Relaxed structures: Fe4PtPd3

One point defect at a time was put into Fe4PtPd3: Fe vacancy (site 2 of 2); Pd vacancy (site 3 of 3); Pd-on-Pt antisite. The perfect cell has 32 atoms. Its lattice was held, and the atoms relaxed.

Fe4PtPd3 (Pmma), spin-polarized, relaxed in PBEsol:
{"group": "Pmma", "cell": {"a": 8.647, "b": 5.362, "c": 4.574}, "sites": [["Fe", "4g", 0, 0.2513, 0], ["Fe", "4k", 0.25, 0.2532, 0.3398], ["Pd", "2c", 0, 0, 0.5], ["Pd", "2e", 0.25, 0, 0.854], ["Pd", "2f", 0.25, 0.5, 0.852], ["Pt", "2d", 0, 0.5, 0.5]]}

A neutral Fe vacancy (site 2 of 2) in Fe4PtPd3 (Pmma), 32-atom cell, spin-polarized, relaxed in PBEsol:
31
Lattice="0 5.3617 4.5739 0 -5.3617 4.5739 8.6474 0 0" pbc="T T T"
Pd 2.162 -0.009 0.647
Fe 6.486 -1.485 1.594
Pd 4.384 0.022 2.236
Pd 8.587 0.022 2.236
Pt 0.003 -2.678 2.315
Pt 4.32 -2.678 2.315
Fe 2.162 -1.296 2.985
Fe 2.162 1.35 2.999
Pd 6.486 -0.006 3.925
Pd 6.486 2.654 3.872
Pd 6.486 -2.703 4.002
Fe 0.041 -4.012 4.559
Fe 4.282 -4.012 4.559
Fe 0.005 -1.315 4.566
Fe 4.319 -1.315 4.566
Fe 4.327 1.353 4.558
Fe 8.644 1.353 4.558
Fe 0 3.981 4.565
Fe 4.323 3.981 4.565
Pd 2.162 -2.67 5.219
Pd 2.162 0.008 5.244
Pd 2.162 2.676 5.248
Fe 6.486 -1.276 6.2
Fe 6.486 1.359 6.154
Pt 4.345 -2.681 6.82
Pt 8.626 -2.681 6.82
Pd 4.331 0.008 6.882
Pd 8.641 0.008 6.882
Fe 2.162 -1.403 7.56
Fe 2.162 1.357 7.566
Pd 6.486 0.005 8.596

A neutral Pd vacancy (site 3 of 3) in Fe4PtPd3 (Pmma), 32-atom cell, spin-polarized, relaxed in PBEsol:
{"group": "Amm2", "cell": {"a": 8.647, "b": 10.723, "c": 9.148}, "sites": [["Fe", "4d", 0, 0.1218, 0.5803], ["Fe", "4d", 0, 0.1241, 0.0801], ["Fe", "4e", 0.5, 0.1205, 0.9244], ["Fe", "4e", 0.5, 0.1246, 0.4175], ["Fe", "8f", 0.2501, 0.1234, 0.7497], ["Fe", "8f", 0.2526, 0.124, 0.2478], ["Pd", "2a", 0, 0, 0.3228], ["Pd", "2a", 0, 0, 0.8271], ["Pd", "2b", 0.5, 0, 0.676], ["Pd", "4d", 0, 0.2498, 0.3231], ["Pd", "4e", 0.5, 0.2453, 0.1784], ["Pd", "8f", 0.2508, 0.2497, 0.9999], ["Pt", "4c", 0.2526, 0, 0.4956], ["Pt", "4c", 0.2552, 0, 0.0049]]}

A neutral Pd-on-Pt antisite in Fe4PtPd3 (Pmma), 32-atom cell, spin-polarized, relaxed in PBEsol:
{"group": "C2/m", "cell": {"a": 9.148, "b": 10.723, "c": 8.647, "beta": 90.0}, "sites": [["Fe", "8j", 0.0804, 0.3767, 0.2501], ["Fe", "8j", 0.0805, 0.1243, 0.2494], ["Fe", "8j", 0.2493, 0.3753, 0.4996], ["Fe", "8j", 0.25, 0.1243, 0.9998], ["Pd", "2c", 0, 0, 0.5], ["Pd", "4g", 0, 0.2501, 0], ["Pd", "4h", 0, 0.2489, 0.5], ["Pd", "4i", 0.175, 0, 0.749], ["Pd", "4i", 0.1766, 0.5, 0.7496], ["Pd", "8j", 0.1765, 0.2498, 0.7498], ["Pt", "2a", 0, 0, 0], ["Pt", "2b", 0, 0.5, 0], ["Pt", "2d", 0, 0.5, 0.5]]}
